Computed properties of Y4CuAg3Sn2 (Cm)

Y4CuAg3Sn2 was built from Y2Cu2Sn (Cmmm) by replacing 75% of the Cu by Ag in an ordered pattern.

How was it computed?
Our DFT code relaxed the cell in r2SCAN, with our DFT code's soft PAW datasets, plane waves to 500 eV, Gaussian smearing of 0.1 eV. A copy was also relaxed with the hybrid HISS (our DFT code) and PBEsol (our DFT code).

Computing times, on virtual CPUs of a shared Intel Xeon server
Method | k-points | One run
r2SCAN (our DFT code) | 6×6×5 | 4 min on 1 CPU
PBEsol (our DFT code) | 6×6×5 | 2.7 min on 1 CPU
HISS (our DFT code) | 6×6×5 | 2.3 min on 8 CPUs
One run is the wall time to compute the 10-atom cell from scratch, at fixed geometry with those k-points, plus any analysis of its bands, orbitals and charges, which differs between methods.

HISS tends to make a metal's bands too wide and its moments too large, so a GGA is often nearer to measurement. HISS is a doubly range-separated hybrid on PBE, with exact exchange only at middle range. The density of states is a broadened average over interpolated bands, and can be 20% or more from the value at the Fermi level itself.

Where are the atoms?
data_Y4CuAg3Sn2
_symmetry_space_group_name_H-M 'Cm'
_symmetry_Int_Tables_number 8
_cell_length_a 8.932
_cell_length_b 7.221
_cell_length_c 7.505
_cell_angle_alpha 90
_cell_angle_beta 107.31
_cell_angle_gamma 90
loop_
_atom_site_label
_atom_site_fract_x
_atom_site_fract_y
_atom_site_fract_z
Ag1 0.8909 0 0.5976
Ag2 0.4086 0 0.6009
Ag3 0.0998 0 0.398
Cu1 0.5984 0 0.3955
Y1 0.3119 0.2499 0.2476
Y2 0.1881 0.2496 0.7522
Sn1 0.9998 0 0.9989
Sn2 0.5024 0 0.0094

What is known of its stability?
At 0 K, r2SCAN finds a vibration that is very soft or unstable.

What does the calculation predict?
Formation energy (eV/atom): r2SCAN gives −0.495, PBEsol gives −0.505
Volume per atom (Å³): r2SCAN gives 23.11, HISS gives 23.34, PBEsol gives 22.28
Density of states within 0.4 eV of E_F (states/eV per atom): r2SCAN gives 0.63, HISS gives 0.52, PBEsol gives 0.68

It has no band gap in r2SCAN, and the states at the Fermi level are mainly Y d. It has none in HISS either. GAM in the program VASP disagrees on the formation energy, giving −0.260 eV/atom.